Relaxed structures: Co4GeSi3

Shear strain was applied to Co4GeSi3 between [11-20] and [0001]. The strain is the decrease of the right angle between them, in hundredths of a radian. Indices refer to the conventional cell of the ordered crystal (R3). On the cubic axes of the simpler crystal in which Si and Ge aren't told apart, [0001] is of the type <111> and [11-20] is of the type <110>. Only the atoms relaxed in the strained cells.

Co4GeSi3 (R3), +1.12% shear strain between [11-20] and [0001], relaxed in PBE (GPAW):
8
Lattice="3.1823 2.6238 1.8289 0.0146 2.6061 -3.6578 -3.1531 2.5883 1.8289" pbc="T T T"
Co -0.678 2.992 -1.429
Si 1.019 4.806 -1.232
Si -1.538 4.791 -0.241
Ge 0.009 1.223 0.001
Co 0.036 6.666 -0.002
Co 1.601 3.003 0.114
Co -0.873 2.992 1.318
Si 0.6 4.8 1.472

Co4GeSi3 (R3), +2.25% shear strain between [11-20] and [0001], relaxed in PBE (GPAW):
8
Lattice="3.197 2.6417 1.8289 0.0293 2.6061 -3.6578 -3.1384 2.5704 1.8289" pbc="T T T"
Co -0.661 2.988 -1.429
Si 1.048 4.813 -1.231
Si -1.513 4.783 -0.241
Ge 0.017 1.223 0.002
Co 0.072 6.666 -0.004
Co 1.616 3.01 0.115
Co -0.856 2.988 1.32
Si 0.628 4.801 1.469

Co4GeSi3 (R3), +3.38% shear strain between [11-20] and [0001], relaxed in PBE (GPAW):
8
Lattice="3.2118 2.6596 1.8289 0.044 2.6061 -3.6578 -3.1237 2.5525 1.8289" pbc="T T T"
Co -0.644 2.984 -1.43
Si 1.077 4.821 -1.23
Si -1.487 4.775 -0.241
Ge 0.026 1.222 0.003
Co 0.108 6.666 -0.006
Co 1.632 3.018 0.115
Co -0.838 2.985 1.322
Si 0.655 4.802 1.467
